Relaxed structures: PtNi2Si6

Films of PtNi2Si6 with (11-20) faces were cut to different thicknesses. Each has the bulk's composition, and bare surfaces. Indices refer to the conventional cell of the ordered crystal (P-3m1). On the cubic axes of the simpler crystal in which Ni and Pt aren't told apart, (11-20) is of the type {110}. The in-plane lattice was held at the bulk's, and all atoms relaxed.

PtNi2Si6 (P-3m1), relaxed in PBE (VASP):
{"group": "P-3m1", "cell": {"a": 3.941, "c": 9.698}, "sites": [["Ni", "2d", "1/3", "2/3", 0.3382], ["Pt", "1a", 0, 0, 0], ["Si", "2c", 0, 0, 0.2633], ["Si", "2d", "1/3", "2/3", 0.0984], ["Si", "2d", "1/3", "2/3", 0.5817]]}

The (11-20) surface of PtNi2Si6 (P-3m1), 3.9 Å film, relaxed in PBE (VASP):
18
Lattice="9.6976 0 0 0 6.8261 0 0 0 14.9706" pbc="T T F"
Si 8.839 1.036 6.442
Si 0.859 5.791 6.442
Ni 6.444 1.073 6.456
Pt 0 3.413 6.479
Ni 3.253 5.753 6.456
Si 3.994 1.244 6.614
Si 2.536 3.396 6.588
Si 7.162 3.431 6.588
Si 5.703 5.582 6.614
Si 7.162 0.017 8.383
Si 5.703 2.169 8.357
Si 3.994 4.657 8.357
Si 2.536 6.809 8.383
Pt 0 0 8.492
Ni 3.253 2.34 8.515
Si 0.859 2.377 8.528
Si 8.839 4.449 8.528
Ni 6.444 4.486 8.515

The (11-20) surface of PtNi2Si6 (P-3m1), 5.9 Å film, relaxed in PBE (VASP):
27
Lattice="9.6976 0 0 0 6.8261 0 0 0 16.9412" pbc="T T F"
Si 8.706 1.162 6.436
Si 0.991 5.664 6.436
Si 2.534 3.441 6.504
Si 7.164 3.385 6.504
Si 4.053 1.124 6.558
Ni 6.403 1.131 6.637
Pt 0 3.413 6.59
Ni 3.295 5.695 6.637
Si 5.644 5.702 6.558
Pt 0 0 8.471
Si 2.542 0.026 8.471
Si 0.979 2.281 8.471
Ni 3.282 2.294 8.471
Si 5.636 2.3 8.471
Si 4.061 4.526 8.471
Ni 6.415 4.533 8.471
Si 8.719 4.545 8.471
Si 7.156 6.801 8.471
Ni 6.403 1.131 10.304
Ni 3.295 5.695 10.304
Si 4.053 1.124 10.383
Pt 0 3.413 10.351
Si 2.534 3.441 10.437
Si 7.164 3.385 10.437
Si 5.644 5.702 10.383
Si 8.706 1.162 10.505
Si 0.991 5.664 10.505

The (11-20) surface of PtNi2Si6 (P-3m1), 7.9 Å film, relaxed in PBE (VASP):
36
Lattice="9.6976 0 0 0 6.8261 0 0 0 18.9118" pbc="T T F"
Si 8.868 1.005 6.354
Si 0.829 5.821 6.354
Pt 0 3.413 6.497
Si 2.575 3.351 6.536
Si 7.123 3.475 6.536
Ni 6.443 1.118 6.574
Si 4.021 1.222 6.581
Si 5.677 5.605 6.581
Ni 3.255 5.708 6.574
Si 2.52 0.023 8.413
Si 0.953 2.283 8.391
Si 5.652 2.282 8.42
Si 4.046 4.544 8.42
Si 8.745 4.544 8.391
Si 7.178 6.803 8.413
Pt 0 0 8.573
Ni 3.283 2.288 8.609
Ni 6.414 4.539 8.609
Ni 6.414 1.126 10.303
Pt 0 3.413 10.339
Ni 3.283 5.701 10.303
Si 4.046 1.131 10.492
Si 8.745 1.13 10.521
Si 2.52 3.436 10.499
Si 7.178 3.39 10.499
Si 0.953 5.696 10.521
Si 5.652 5.695 10.492
Si 5.677 2.192 12.331
Ni 3.255 2.295 12.338
Ni 6.443 4.531 12.338
Si 4.021 4.635 12.331
Pt 0 0 12.415
Si 7.123 0.062 12.376
Si 2.575 6.764 12.376
Si 0.829 2.408 12.557
Si 8.868 4.418 12.557
